Relaxed structures: Ti2Al5

In Ti2Al5, every Al atom was replaced by Mg, Ni or Ag. Each began in the structure of Ti2Al5, and the atoms and the lattice relaxed within its symmetry.

Ti2Al5 (R-3m), relaxed in r2SCAN (VASP):
{"group": "R-3m", "cell": {"a": 2.884, "c": 47.955}, "sites": [["Al", "3a", 0, 0, 0], ["Al", "6c", 0, 0, 0.2858], ["Al", "6c", 0, 0, 0.4285], ["Ti", "6c", 0, 0, 0.1433]]}

Ti2Mg5 (R-3m), relaxed in PBEsol (VASP):
{"group": "R-3m", "cell": {"a": 3.067, "c": 52.432}, "sites": [["Mg", "3a", 0, 0, 0], ["Mg", "6c", 0, 0, 0.2839], ["Mg", "6c", 0, 0, 0.4327], ["Ti", "6c", 0, 0, 0.1467]]}

Ti2Ni5 (R-3m), spin-polarized, relaxed in PBEsol (VASP):
{"group": "R-3m", "cell": {"a": 2.564, "c": 43.839}, "sites": [["Ni", "3a", 0, 0, 0], ["Ni", "6c", 0, 0, 0.2893], ["Ni", "6c", 0, 0, 0.4225], ["Ti", "6c", 0, 0, 0.1375]]}

Ti2Ag5 (R-3m), relaxed in PBEsol (VASP):
{"group": "R-3m", "cell": {"a": 2.885, "c": 48.519}, "sites": [["Ag", "3a", 0, 0, 0], ["Ag", "6c", 0, 0, 0.2855], ["Ag", "6c", 0, 0, 0.4297], ["Ti", "6c", 0, 0, 0.1443]]}

Ti2Mg5 (R-3m), held on the lattice of Ti2Al5, relaxed in r2SCAN (VASP):
{"group": "R-3m", "cell": {"a": 2.884, "c": 47.953}, "sites": [["Mg", "3a", 0, 0, 0], ["Mg", "6c", 0, 0, 0.2849], ["Mg", "6c", 0, 0, 0.4302], ["Ti", "6c", 0, 0, 0.1451]]}

Ti2Mg5 (R-3m), held on the lattice of Ti2Al5, relaxed in PBEsol (VASP):
{"group": "R-3m", "cell": {"a": 2.879, "c": 48.038}, "sites": [["Mg", "3a", 0, 0, 0], ["Mg", "6c", 0, 0, 0.2847], ["Mg", "6c", 0, 0, 0.4308], ["Ti", "6c", 0, 0, 0.1454]]}
